Computed properties of HfRuCoGa (F-43m)

This crystal was built from HfRuCoAl (F-43m) by replacing Al by Ga.

Method
We optimised the atoms and lattice with plane-wave PBEsol in our DFT code, keeping the symmetry. For comparison we relaxed it with the machine-learned potential MACE-MPA-0.

Computing times, on virtual CPUs of a shared AMD EPYC server
Method | k-points | One run
PBEsol (our DFT code) | 10×10×10 | 21 s on 1 CPU
r2SCAN (our DFT code) | 10×10×10 | 27 s on 1 CPU
OFR2 (VASP) | 10×10×10 | not given
HSEsol (our DFT code) | 8×8×8 | 38 s on 4 CPUs
HSE06 (our DFT code) | 8×8×8 | 38 s on 4 CPUs
MACE-MPA-0 | n/a | under 1 s on 1 CPU
One run is the wall time to compute the 4-atom cell from scratch, at fixed geometry with those k-points, plus any analysis of its bands, orbitals and charges, which differs between methods.

The properties listed below are for a state with no moment on Co. The plasma energy is the unscreened one, from the bands' slopes on the Fermi surface, which was sampled on a fine grid of its own, and not on the k-mesh. It is not the plasmon's energy, which is shifted by transitions between bands. Among metals that have been measured, Drude fits to optical data mostly come within 10% of such values for simple and noble metals. They are up to about 40% lower for transition metals and their compounds, and lower still for strongly correlated ones. Spin-orbit coupling can matter with Hf: in tests on metals with 5d elements, it lowered the plasma energy by 5% typically and 17% at most. The product ρλ of resistivity and mean free path follows from the Fermi surface alone, which was sampled on a fine grid of its own, and not on the k-mesh. It assumes one mean free path λ for all electrons, and gives neither ρ nor λ by itself. The smaller it is, the less resistivity a thin film's or wire's surfaces add. As a guide to real films it is rough: among metals that have been measured, fits to resistivity against thickness match it for some, and are larger for most, at times tenfold. Spin-orbit coupling can matter with Hf: in tests on W and Pt, it raised ρλ by 10 to 25%.

Structure
The crystal is cubic (F-43m). Its primitive cell in extended XYZ format, in Å:
4
Lattice="0 3.0416 3.0416 3.0416 0 3.0416 3.0416 3.0416 0" pbc="T T T"
Ga 3.042 3.042 3.042
Co 4.562 4.562 4.562
Ru 1.521 1.521 1.521
Hf 0 0 0

Stability
At 0 K, PBEsol finds no imaginary vibration in a supercell of 256 atoms.

Properties
Property | PBEsol | MACE-MPA-0
Formation energy (eV/atom) | −0.559 | −0.532
Volume per atom (Å³) | 14.07 | 14.60
Drude plasma energy (mean over directions), in eV | 1.77 | n/a
Resistivity times mean free path, ρλ (mean over directions), in 10⁻¹⁶ Ω m² | 67.7 | n/a

It has no band gap in PBEsol, and the states at the Fermi level are mainly Co d and Ru d.